Relaxed structures: MgCdO2

Films of MgCdO2 were cut with (001), (010) or (100) faces. Each has the bulk's composition, and bare surfaces. Indices refer to the conventional cell of the ordered crystal (Pmmn). On the cubic axes of the simpler crystal in which Mg and Cd aren't told apart, (001) is of the type {110}, (010) is of the type {100} and (100) is of the type {110}. The in-plane lattice was held at the bulk's, and all atoms relaxed.

MgCdO2 (Pmmn), relaxed in r2SCAN+rVV10:
{"group": "Pmmn", "origin": 2, "cell": {"a": 3.109, "b": 4.486, "c": 6.398}, "sites": [["Cd", "2a", 0.25, 0.25, 0.3702], ["Mg", "2a", 0.25, 0.25, 0.885], ["O", "2b", 0.25, 0.75, 0.3462], ["O", "2b", 0.25, 0.75, 0.8989]]}

The (001) surface of MgCdO2 (Pmmn), 12.8 Å film, relaxed in HSE06:
16
Lattice="3.1207 0 0 0 4.497 0 0 0 24.1399" pbc="T T F"
Cd 0 0 6.57
O 0 2.248 6.697
Mg 1.56 2.248 8.074
O 1.56 0 8.206
O 0 2.248 9.528
Mg 0 0 9.631
O 1.56 0 11.085
Cd 1.56 2.248 11.219
Cd 0 0 12.921
O 0 2.248 13.054
Mg 1.56 2.248 14.508
O 1.56 0 14.612
O 0 2.248 15.933
Mg 0 0 16.066
O 1.56 0 17.443
Cd 1.56 2.248 17.57

The (001) surface of MgCdO2 (Pmmn), 12.8 Å film, relaxed in PBEsol:
16
Lattice="3.1236 0 0 0 4.4906 0 0 0 24.1399" pbc="T T F"
Cd 0 0 6.553
O 0 2.245 6.705
Mg 1.562 2.245 8.075
O 1.562 0 8.209
O 0 2.245 9.531
Mg 0 0 9.632
O 1.562 0 11.083
Cd 1.562 2.245 11.229
Cd 0 0 12.911
O 0 2.245 13.056
Mg 1.562 2.245 14.507
O 1.562 0 14.609
O 0 2.245 15.931
Mg 0 0 16.065
O 1.562 0 17.435
Cd 1.562 2.245 17.587

The (001) surface of MgCdO2 (Pmmn), 12.8 Å film, relaxed in r2SCAN:
16
Lattice="3.1206 0 0 0 4.4985 0 0 0 24.1399" pbc="T T F"
Cd 0 0 6.545
O 0 2.249 6.699
Mg 1.56 2.249 8.074
O 1.56 0 8.203
O 0 2.249 9.523
Mg 0 0 9.622
O 1.56 0 11.077
Cd 1.56 2.249 11.227
Cd 0 0 12.913
O 0 2.249 13.063
Mg 1.56 2.249 14.518
O 1.56 0 14.617
O 0 2.249 15.937
Mg 0 0 16.066
O 1.56 0 17.441
Cd 1.56 2.249 17.595

The (001) surface of MgCdO2 (Pmmn), 12.8 Å film, relaxed in r2SCAN+rVV10:
16
Lattice="3.1105 0 0 0 4.4859 0 0 0 24.1399" pbc="T T F"
Cd 0 0 6.554
O 0 2.243 6.709
Mg 1.555 2.243 8.085
O 1.555 0 8.214
O 0 2.243 9.529
Mg 0 0 9.628
O 1.555 0 11.079
Cd 1.555 2.243 11.232
Cd 0 0 12.908
O 0 2.243 13.06
Mg 1.555 2.243 14.512
O 1.555 0 14.611
O 0 2.243 15.926
Mg 0 0 16.055
O 1.555 0 17.431
Cd 1.555 2.243 17.586

The (010) surface of MgCdO2 (Pmmn), 9.0 Å film, relaxed in r2SCAN+rVV10:
16
Lattice="6.3988 0 0 0 3.1105 0 0 0 19.7359" pbc="T T F"
Cd 4.011 1.555 6.434
O 2.244 0 6.46
O 5.727 0 6.587
Mg 0.754 1.555 6.657
Cd 2.403 0 8.733
O 4.176 1.555 8.747
Mg 5.631 0 8.769
O 0.655 1.555 8.763
O 2.222 0 10.989
O 5.744 0 10.973
Mg 0.768 1.555 10.967
Cd 3.996 1.555 11.003
Mg 5.645 0 13.079
O 0.672 1.555 13.149
Cd 2.388 0 13.302
O 4.154 1.555 13.276

The (100) surface of MgCdO2 (Pmmn), 9.4 Å film, relaxed in HSE06:
24
Lattice="4.497 0 0 0 6.4086 0 0 0 20.809" pbc="T T F"
Cd 2.248 4.074 6.498
O 0 0.691 6.552
O 0 4.153 6.587
Mg 2.248 0.776 6.737
O 2.248 2.292 8.003
Cd 0 2.385 7.951
Mg 0 5.672 7.993
O 2.248 5.737 8.042
O 0 0.649 9.621
Mg 2.248 0.739 9.679
Cd 2.248 4.037 9.67
O 0 4.193 9.664
O 2.248 2.216 11.145
Cd 0 2.372 11.139
Mg 0 5.669 11.13
O 2.248 5.76 11.188
O 0 0.672 12.767
Mg 2.248 0.737 12.816
O 0 4.116 12.806
Cd 2.248 4.024 12.858
Mg 0 5.632 14.072
O 2.248 2.255 14.222
Cd 0 2.334 14.311
O 2.248 5.717 14.257

The (100) surface of MgCdO2 (Pmmn), 9.4 Å film, relaxed in PBEsol:
24
Lattice="4.4906 0 0 0 6.4033 0 0 0 20.809" pbc="T T F"
O 0 0.686 6.542
Cd 2.245 4.054 6.509
O 0 4.142 6.592
Mg 2.245 0.77 6.702
O 2.245 2.274 8.018
Cd 0 2.376 7.961
Mg 0 5.66 8
O 2.245 5.728 8.04
O 0 0.646 9.623
Mg 2.245 0.745 9.664
Cd 2.245 4.026 9.671
O 0 4.191 9.657
Cd 0 2.377 11.138
Mg 0 5.659 11.144
O 2.245 2.212 11.152
O 2.245 5.757 11.186
O 0 0.675 12.769
Mg 2.245 0.743 12.809
Cd 2.245 4.027 12.848
O 0 4.129 12.791
Mg 0 5.633 14.107
O 2.245 2.261 14.217
Cd 0 2.349 14.3
O 2.245 5.717 14.267

The (100) surface of MgCdO2 (Pmmn), 9.4 Å film, relaxed in r2SCAN:
24
Lattice="4.4985 0 0 0 6.416 0 0 0 20.809" pbc="T T F"
Cd 2.249 4.068 6.499
O 0 0.692 6.553
O 0 4.158 6.595
Mg 2.249 0.774 6.721
O 2.249 2.279 8.018
Cd 0 2.389 7.969
Mg 0 5.679 8
O 2.249 5.744 8.042
O 0 0.647 9.623
Mg 2.249 0.74 9.671
Cd 2.249 4.035 9.665
O 0 4.205 9.659
O 2.249 2.211 11.15
Cd 0 2.381 11.144
Mg 0 5.676 11.138
O 2.249 5.769 11.186
O 0 0.672 12.767
Mg 2.249 0.737 12.809
Cd 2.249 4.027 12.84
O 0 4.137 12.791
Mg 0 5.642 14.088
O 2.249 2.258 14.214
Cd 0 2.348 14.31
O 2.249 5.724 14.256

The (100) surface of MgCdO2 (Pmmn), 9.4 Å film, relaxed in r2SCAN+rVV10:
24
Lattice="4.4859 0 0 0 6.3988 0 0 0 20.809" pbc="T T F"
Cd 2.243 4.052 6.509
O 0 0.691 6.559
O 0 4.144 6.604
Mg 2.243 0.771 6.721
O 2.243 2.267 8.031
Cd 0 2.382 7.985
Mg 0 5.662 8.007
O 2.243 5.727 8.048
O 0 0.645 9.625
Mg 2.243 0.738 9.669
Cd 2.243 4.023 9.666
O 0 4.194 9.659
O 2.243 2.204 11.15
Cd 0 2.376 11.143
Mg 0 5.66 11.14
O 2.243 5.754 11.184
O 0 0.672 12.761
Mg 2.243 0.737 12.802
Cd 2.243 4.017 12.824
O 0 4.131 12.778
Mg 0 5.628 14.088
O 2.243 2.255 14.205
O 2.243 5.708 14.25
Cd 0 2.347 14.3
